Relaxed structures: CaAg

One point defect at a time was put into CaAg: Ca vacancy; Ag-on-Ca antisite; Ag vacancy. The perfect cell has 24 atoms. Its lattice was held, and the atoms relaxed.

A neutral Ca vacancy in CaAg (Cmcm), 24-atom cell, relaxed in PBEsol (VASP):
{"group": "Imm2", "cell": {"a": 9.2, "b": 12.136, "c": 11.132}, "sites": [["Ag", "2a", 0, 0, 0.4389], ["Ag", "2b", 0, 0.5, 0.9517], ["Ag", "4c", 0.2483, 0.5, 0.8009], ["Ag", "4d", 0, 0.17, 0.9461], ["Ag", "4d", 0, 0.3354, 0.4495], ["Ag", "8e", 0.2496, 0.1701, 0.8034], ["Ca", "2b", 0, 0.5, 0.2354], ["Ca", "4c", 0.2441, 0, 0.0132], ["Ca", "4d", 0, 0.1688, 0.2323], ["Ca", "4d", 0, 0.3362, 0.7332], ["Ca", "8e", 0.246, 0.1654, 0.5192]]}

A neutral Ag-on-Ca antisite in CaAg (Cmcm), 24-atom cell, relaxed in PBEsol (VASP):
{"group": "Imm2", "cell": {"a": 9.2, "b": 12.136, "c": 11.132}, "sites": [["Ag", "2a", 0, 0, 0.4594], ["Ag", "2a", 0, 0, 0.7279], ["Ag", "2b", 0, 0.5, 0.9469], ["Ag", "4c", 0.2484, 0, 0.3046], ["Ag", "4d", 0, 0.1554, 0.9464], ["Ag", "4d", 0, 0.337, 0.4445], ["Ag", "8e", 0.2431, 0.1534, 0.7982], ["Ca", "2b", 0, 0.5, 0.2288], ["Ca", "4c", 0.2477, 0.5, 0.5201], ["Ca", "4d", 0, 0.1685, 0.2366], ["Ca", "4d", 0, 0.3282, 0.7354], ["Ca", "8e", 0.247, 0.1683, 0.5172]]}

A neutral Ag vacancy in CaAg (Cmcm), 24-atom cell, relaxed in PBEsol (VASP):
{"group": "Imm2", "cell": {"a": 9.2, "b": 12.136, "c": 11.132}, "sites": [["Ag", "2b", 0, 0.5, 0.9487], ["Ag", "4c", 0.2477, 0.5, 0.801], ["Ag", "4d", 0, 0.1675, 0.9498], ["Ag", "4d", 0, 0.3335, 0.4483], ["Ag", "8e", 0.2499, 0.3337, 0.3001], ["Ca", "2a", 0, 0, 0.7381], ["Ca", "2b", 0, 0.5, 0.2321], ["Ca", "4c", 0.2499, 0.5, 0.5168], ["Ca", "4d", 0, 0.1633, 0.2354], ["Ca", "4d", 0, 0.3323, 0.7337], ["Ca", "8e", 0.2496, 0.3326, 0.0155]]}
